Crystal record: RuCo7 (Pmmm)

RuCo7 was modelled from FeCo7 (Pmmm) by replacing Fe by Ru.

Structure relaxed by r2SCAN in the program VASP. Also run on that structure: GAM (VASP). Relaxed separately: PBEsol (VASP) and the machine-learned potential SevenNet-0.

Computing times, on virtual CPUs of a shared Intel Xeon server
Method | k-points | One run
r2SCAN (VASP) | 16×8×6 | not given
r2SCAN (GPAW) | 16×8×6 | 15 min on 8 CPUs
PBEsol (VASP) | 16×8×6 | not given
GAM (VASP) | 16×8×6 | not given
SevenNet-0 | n/a | under 1 s on 1 CPU
PBEsol+DMFT (w2dynamics) | 14×8×6 | not given
One run is the wall time to compute the 8-atom cell from scratch, at fixed geometry with those k-points, plus any analysis of its bands, orbitals and charges, which differs between methods. DMFT's k-points and times are for primitive cells, which can have fewer atoms, and one run covers its bands and all the iterations of its loop.

r2SCAN tends to overstate a metal's moments. GAM is a nonseparable gradient functional of the Minnesota family, made for molecules, including those with transition metals. The density of states is a broadened average over interpolated bands, and can be 20% or more from the value at the Fermi level itself. The spins were started parallel, and another order may lie lower.

Property | r2SCAN | PBEsol | SevenNet-0 | GAM
Formation energy (eV/atom) | 0.046 | 0.095 | 0.060 | n/a
Spin moment per atom (μB) | 1.74 | 1.35 | n/a | 1.68
Volume per atom (Å³) | 11.34 | 10.79 | 11.14 | n/a
Bulk modulus (GPa) | n/a | n/a | 185 | n/a
Density of states at E_F (states/eV per atom) | 0.70 | 1.36 | n/a | 1.20

It has no band gap in r2SCAN, and the states at the Fermi level are mainly Co d. Dynamical mean-field theory (PBEsol+DMFT in w2dynamics; U = 7.3 eV and J = 0.88 eV on Co d; U = 4.7 eV and J = 0.62 eV on Ru d) describes the paramagnet at 600 K. Such results depend on U and J. The paramagnet is a Fermi liquid. It has a mass enhancement of 2.2 and unscreened d moments of up to 0.9 μB.

At 0 K, SevenNet-0 finds no imaginary vibration in a supercell of 64 atoms. In r2SCAN it is unstable against its elements.

The crystal is orthorhombic (Pmmm). Its primitive cell in fractional coordinates:
a, b, c = 2.526, 5.07, 7.085 Å; α, β, γ = 90°, 90°, 90°
Ru 0 0 0
Co 0 0 0.5
Co 0 0.5 0
Co 0 0.5 0.5
Co 0.5 0.2556 0.2581
Co 0.5 0.7444 0.7419
Co 0.5 0.7444 0.2581
Co 0.5 0.2556 0.7419